Relaxed structures: PdNi2B

Films of PdNi2B were cut with (001) or (010) faces. Each has the bulk's composition, and bare surfaces. Indices refer to the conventional cell of the ordered crystal (Cmcm). The in-plane lattice was held at the bulk's, and all atoms relaxed.

PdNi2B (Cmcm), relaxed in r2SCAN+rVV10:
{"group": "Cmcm", "cell": {"a": 2.969, "b": 8.278, "c": 6.617}, "sites": [["B", "4c", 0, 0.2745, 0.25], ["Ni", "8f", 0, 0.1468, 0.565], ["Pd", "4c", 0, 0.4321, 0.75]]}

The (001) surface of PdNi2B (Cmcm), 13.3 Å film, relaxed in r2SCAN+rVV10:
16
Lattice="2.9692 0 0 -1.4846 4.1386 0 0 0 25.4705" pbc="T T F"
Ni 0 1.363 6.644
Pd 0 3.649 7.717
B 1.485 1.939 7.847
Ni 0 1.24 9.033
Ni 1.485 2.958 9.835
B 0 2.278 11.049
Pd 1.485 0.564 11.1
Ni 1.485 2.918 12.293
Ni 0 1.22 13.178
B 1.485 1.86 14.422
Pd 0 3.575 14.37
Ni 0 1.18 15.636
Ni 1.485 2.899 16.437
B 0 2.199 17.624
Pd 1.485 0.49 17.754
Ni 1.485 2.776 18.826

The (010) surface of PdNi2B (Cmcm), 8.3 Å film, relaxed in r2SCAN:
16
Lattice="6.6816 0 0 0 2.9526 0 0 0 20.1115" pbc="T T F"
Pd 5.011 1.476 6.529
Ni 0.46 0 7.133
Ni 2.881 0 7.133
B 1.67 1.476 7.752
B 5.011 0 8.147
Ni 3.773 1.476 8.835
Ni 6.25 1.476 8.835
Pd 1.67 0 9.491
Pd 5.011 0 10.621
Ni 0.432 1.476 11.277
Ni 2.909 1.476 11.277
B 1.67 0 11.964
B 5.011 1.476 12.359
Ni 3.8 0 12.979
Ni 6.222 0 12.979
Pd 1.67 1.476 13.582

The (010) surface of PdNi2B (Cmcm), 8.3 Å film, relaxed in PBEsol:
16
Lattice="6.6717 0 0 0 2.9454 0 0 0 20.1115" pbc="T T F"
Pd 5.004 1.473 6.558
Ni 0.457 0 7.144
Ni 2.878 0 7.144
B 1.668 1.473 7.796
B 5.004 0 8.152
Ni 3.762 1.473 8.85
Ni 6.246 1.473 8.85
Pd 1.668 0 9.496
Pd 5.004 0 10.616
Ni 0.426 1.473 11.261
Ni 2.91 1.473 11.261
B 1.668 0 11.959
B 5.004 1.473 12.315
Ni 3.793 0 12.968
Ni 6.214 0 12.968
Pd 1.668 1.473 13.554

The (010) surface of PdNi2B (Cmcm), 8.3 Å film, relaxed in r2SCAN+rVV10:
16
Lattice="6.6165 0 0 0 2.9692 0 0 0 20.1115" pbc="T T F"
Pd 4.962 1.485 6.537
Ni 0.451 0 7.145
Ni 2.857 0 7.145
B 1.654 1.485 7.771
B 4.962 0 8.151
Ni 3.729 1.485 8.84
Ni 6.195 1.485 8.84
Pd 1.654 0 9.505
Pd 4.962 0 10.606
Ni 0.421 1.485 11.272
Ni 2.887 1.485 11.272
B 1.654 0 11.96
B 4.962 1.485 12.34
Ni 3.759 0 12.966
Ni 6.166 0 12.966
Pd 1.654 1.485 13.574
